Monoclinic Mg2WN3 from first principles

The starting structure is a calculated one, made by putting other elements into a structure from the Materials Project or the Crystallography Open Database and relaxing it with the learned potential PET-OMat.

How was it computed?
The geometry is from r2SCAN (our DFT code, 500 eV cutoff) under symmetry constraints. Values from the hybrid HSE06 (our DFT code), PBEsol (our DFT code) and the machine-learned potential SevenNet-l3i5 follow a separate relaxation.

Computing times, on virtual CPUs of a shared AMD EPYC server
Method | k-points | One run
r2SCAN (our DFT code) | 7×7×7 | 91 s on 1 CPU
r2SCAN (VASP) | 7×7×7 | not given
PBEsol (our DFT code) | 7×7×7 | 53 s on 1 CPU
r2SCAN (our DFT code, second run) | 7×7×7 | 53 s on 1 CPU
HSE06 (our DFT code) | 7×7×7 | 62 s on 8 CPUs
SevenNet-l3i5 | n/a | under 1 s on 1 CPU
One run is the wall time to compute the 12-atom cell from scratch, at fixed geometry with those k-points, plus any analysis of its bands, orbitals and charges, which differs between methods.

A machine-learned potential finds that this structure, once disturbed, distorts and gains at least 8 meV per atom. HSE06 tends to make a metal's bands too wide and its moments too large, so a GGA is often nearer to measurement. The density of states is a broadened average over interpolated bands, and can be 20% or more from the value at the Fermi level itself.

Where are the atoms?
The crystal is monoclinic, C2/c (No. 15), with a = 9.529 Å, b = 6.152 Å, c = 5.433 Å, β = 117.3°. Its sites are N 4e (0, 0.113, 1/4), 8f (0.160, 0.424, 0.073); Mg 8f (0.165, 0.081, 0.078); W 4e (0, 0.420, 1/4).

What is known of its stability?
At 0 K, PBEsol finds it unstable, with imaginary vibration at the zone centre (down to 78i cm⁻¹).

What does the calculation predict?
Property | r2SCAN | HSE06 | PBEsol | SevenNet-l3i5
Formation energy (eV/atom) | −0.938 | −0.763 | −0.851 | −0.782
Volume per atom (Å³) | 11.79 | 11.74 | 11.76 | 11.98
Density of states within 0.4 eV of E_F (states/eV per atom) | 0.13 | 0.09 | 0.14 | n/a
Highest phonon at Γ (cm⁻¹) | n/a | n/a | 807 | 683

It has no band gap in r2SCAN, and the states at the Fermi level are mainly W d and N p. It has none in HSE06 either.